Relaxed structures: Cu2CdGeSe4

In Cu2CdGeSe4, one Se atom in 16 was replaced by N or Sn. All runs used one cell of 32 atoms, in which the atoms and the lattice relaxed.

N substituting for Se in Cu2CdGeSe4 (I-42m), 1 in 16, relaxed in r2SCAN:
32
Lattice="5.6961 5.6961 0 -5.6791 5.6791 -0.0338 0.0238 -5.7199 11.0061" pbc="T T T"
Ge -2.849 2.849 -0.014
Cd -5.658 5.658 -0.022
Ge -2.795 8.491 0.022
Cd -0.008 5.704 0.084
Se -1.626 4.201 1.543
Se 1.495 7.322 1.543
Se 1.551 1.476 1.557
Se 4.22 4.145 1.557
Cu -0.035 2.84 2.715
Cu 2.856 5.731 2.715
Cu -3.19 5.418 3.041
Cu 0.278 8.886 3.041
Se -1.257 6.953 3.891
Se -1.298 1.298 4.027
Se 1.35 4.346 3.982
N -4.452 4.452 4.163
Cd -3.06 3.06 5.194
Ge 0.187 -0.187 5.275
Cd 2.904 2.792 5.468
Ge 0.016 5.68 5.451
Se -1.213 -1.363 6.895
Se 1.363 1.213 6.895
Se -4.293 1.321 6.874
Se -1.321 4.293 6.874
Cu -2.777 -0.038 8.137
Cu 0.038 2.777 8.137
Cu 0.057 -2.879 8.241
Cu 2.879 -0.057 8.241
Se 1.576 4.12 9.42
Se -1.473 1.473 9.476
Se 4.208 1.489 9.51
Se 1.558 -1.558 9.582

N substituting for Se in Cu2CdGeSe4 (I-42m), 1 in 16, relaxed in PBEsol:
32
Lattice="5.6469 5.6469 0 -5.6341 5.6341 -0.0325 0.0245 -5.6714 10.9484" pbc="T T T"
Ge -2.822 2.822 -0.012
Cd -5.608 5.608 -0.019
Ge -2.774 8.421 0.024
Cd -0.01 5.657 0.091
Se 1.527 1.451 1.573
Se 4.196 4.12 1.573
Se -1.616 4.189 1.559
Se 1.458 7.263 1.559
Cu -0.039 2.829 2.691
Cu 2.818 5.685 2.691
Cu -3.15 5.405 3.042
Cu 0.242 8.797 3.042
Se -1.253 6.9 3.84
Se 1.352 4.295 3.947
Se -1.304 1.304 3.986
N -4.409 4.409 4.116
Ge 0.183 -0.183 5.243
Cd -3.037 3.037 5.16
Cd 2.888 2.759 5.432
Ge 0.017 5.63 5.427
Se -1.212 -1.362 6.874
Se 1.362 1.212 6.874
Se -4.24 1.327 6.853
Se -1.327 4.24 6.853
Cu -2.754 -0.038 8.095
Cu 0.038 2.754 8.095
Cu 0.061 -2.858 8.199
Cu 2.858 -0.061 8.199
Se -1.45 1.45 9.408
Se 4.189 1.458 9.441
Se 1.552 4.095 9.352
Se 1.531 -1.531 9.518

N substituting for Se in Cu2CdGeSe4 (I-42m), 1 in 16, relaxed in HSE06:
32
Lattice="5.7155 5.7155 0 -5.6937 5.6937 -0.029 0.0166 -5.7321 11.0662" pbc="T T T"
Ge -2.86 2.86 -0.006
Cd -5.676 5.676 -0.019
Ge -2.799 8.515 0.026
Cd -0.004 5.72 0.081
Se 1.564 1.492 1.532
Se -1.633 4.211 1.526
Se 4.223 4.151 1.532
Se 1.505 7.349 1.526
Cu -0.034 2.847 2.733
Cu 2.868 5.749 2.733
Cu -3.209 5.413 3.061
Cu 0.303 8.924 3.061
Se -1.253 6.969 3.925
Se 1.35 4.366 4.025
Se -1.292 1.292 4.068
N -4.462 4.462 4.233
Ge 0.184 -0.184 5.308
Cd -3.07 3.07 5.254
Cd 2.916 2.8 5.494
Ge 0.018 5.698 5.476
Se -1.218 -1.357 6.908
Se 1.357 1.218 6.908
Se -4.326 1.316 6.894
Se -1.316 4.326 6.894
Cu -2.788 -0.037 8.184
Cu 0.037 2.788 8.184
Cu 0.045 -2.881 8.286
Cu 2.881 -0.045 8.286
Se 1.583 4.133 9.508
Se -1.49 1.49 9.559
Se 4.202 1.514 9.593
Se 1.567 -1.567 9.66

Sn substituting for Se in Cu2CdGeSe4 (I-42m), 1 in 16, relaxed in r2SCAN:
32
Lattice="5.7462 5.7462 0 -5.8124 5.8124 0.0329 0.0013 -5.7475 11.2054" pbc="T T T"
Cd -0.005 0.005 0.066
Se -1.466 4.187 1.479
Se 1.559 7.212 1.479
Se 1.569 1.538 1.569
Se 4.209 4.177 1.569
Cu -2.681 5.89 2.639
Cu -0.144 8.428 2.639
Cu -0.009 2.835 2.882
Cu 2.911 5.755 2.882
Sn -4.372 4.372 3.854
Se 1.269 4.477 4.117
Se -1.344 1.344 4.191
Se -1.423 7.17 4.224
Ge 0.057 -0.057 5.621
Cd -2.88 2.88 5.673
Cd 2.793 2.953 5.699
Ge -0.04 5.786 5.67
Se -1.409 -1.24 7.173
Se -4.524 1.411 7.188
Se 1.24 1.409 7.173
Se -1.411 4.524 7.188
Cu -0.09 -2.843 8.387
Cu 2.843 0.09 8.387
Cu -2.963 0.084 8.458
Cu -0.084 2.963 8.458
Se 1.522 -1.522 9.599
Se -1.641 1.641 9.734
Se 4.187 1.559 9.747
Se 1.475 4.271 9.762
Cd -0.03 0.03 11.077
Ge 2.819 -2.819 11.192
Ge 2.838 2.908 11.212

Sn substituting for Se in Cu2CdGeSe4 (I-42m), 1 in 16, relaxed in PBEsol:
32
Lattice="5.7098 5.7098 0 -5.7473 5.7473 0.033 -0.013 -5.6968 11.1659" pbc="T T T"
Cd -0.004 0.004 0.076
Se -1.415 4.14 1.491
Se 1.57 7.125 1.491
Se 1.556 1.506 1.588
Se 4.204 4.153 1.588
Cu -2.601 5.836 2.621
Cu -0.127 8.311 2.621
Cu 0.007 2.794 2.883
Cu 2.916 5.703 2.883
Sn -4.337 4.337 3.767
Se 1.279 4.43 4.07
Se -1.341 1.341 4.17
Se -1.411 7.121 4.207
Ge 0.069 -0.069 5.616
Cd -2.872 2.872 5.646
Cd 2.766 2.943 5.676
Ge -0.024 5.734 5.651
Se -1.417 -1.239 7.163
Se -4.468 1.411 7.174
Se 1.239 1.417 7.163
Se -1.411 4.468 7.174
Cu -0.1 -2.818 8.362
Cu -2.94 0.086 8.438
Cu 2.818 0.1 8.362
Cu -0.086 2.94 8.438
Se 1.487 -1.487 9.54
Se 4.169 1.541 9.694
Se -1.614 1.614 9.687
Se 1.453 4.257 9.701
Cd -0.034 0.034 11.051
Ge 2.779 -2.779 11.157
Ge 2.817 2.893 11.168

Sn substituting for Se in Cu2CdGeSe4 (I-42m), 1 in 16, relaxed in HISS:
32
Lattice="5.7139 5.7139 0 -5.7924 5.7924 0.0367 0.0041 -5.718 11.2895" pbc="T T T"
Cd 0.003 -0.003 0.059
Se 1.563 1.569 1.504
Se -1.491 4.165 1.455
Se 4.145 4.151 1.504
Se 1.549 7.205 1.455
Cu -2.651 5.912 2.626
Cu -0.199 8.365 2.626
Cu -0.018 2.833 2.905
Cu 2.88 5.732 2.905
Sn -4.393 4.393 3.901
Se 1.237 4.477 4.212
Se -1.316 1.316 4.258
Se -1.428 7.142 4.289
Ge 0.06 -0.06 5.703
Cd -2.859 2.859 5.704
Ge -0.059 5.772 5.717
Cd 2.767 2.947 5.761
Se -1.388 -1.231 7.213
Se -4.511 1.395 7.199
Se 1.231 1.388 7.213
Se -1.395 4.511 7.199
Cu -0.083 -2.843 8.456
Cu -2.951 0.079 8.526
Cu 2.843 0.083 8.456
Cu -0.079 2.951 8.526
Se 1.537 -1.537 9.738
Se -1.643 1.643 9.851
Se 4.156 1.558 9.872
Se 1.483 4.231 9.895
Cd -0.027 0.027 11.177
Ge 2.819 -2.819 11.262
Ge 2.824 2.889 11.305

Sn substituting for Se in Cu2CdGeSe4 (I-42m), 1 in 16, relaxed in HSE06:
32
Lattice="5.7472 5.7472 0 -5.8185 5.8185 0.0326 0.0044 -5.7516 11.3305" pbc="T T T"
Cd 0.005 -0.005 0.065
Se 1.571 1.568 1.53
Se -1.484 4.179 1.476
Se 4.179 4.176 1.53
Se 1.569 7.231 1.476
Cu -2.643 5.944 2.624
Cu -0.197 8.391 2.624
Cu -0.01 2.836 2.928
Cu 2.912 5.758 2.928
Sn -4.42 4.42 3.852
Se 1.253 4.494 4.21
Se -1.329 1.329 4.272
Se -1.432 7.179 4.299
Ge 0.068 -0.068 5.718
Cd -2.903 2.903 5.698
Ge -0.05 5.797 5.742
Cd 2.781 2.966 5.788
Se -1.394 -1.244 7.248
Se -4.523 1.403 7.233
Se 1.244 1.394 7.248
Se -1.403 4.523 7.233
Cu -0.081 -2.86 8.487
Cu 2.86 0.081 8.487
Cu -2.962 0.078 8.555
Cu -0.078 2.962 8.555
Se 1.537 -1.537 9.756
Se -1.644 1.644 9.872
Se 4.188 1.559 9.896
Se 1.493 4.254 9.911
Cd -0.028 0.028 11.22
Ge 2.83 -2.83 11.305
Ge 2.845 2.902 11.342
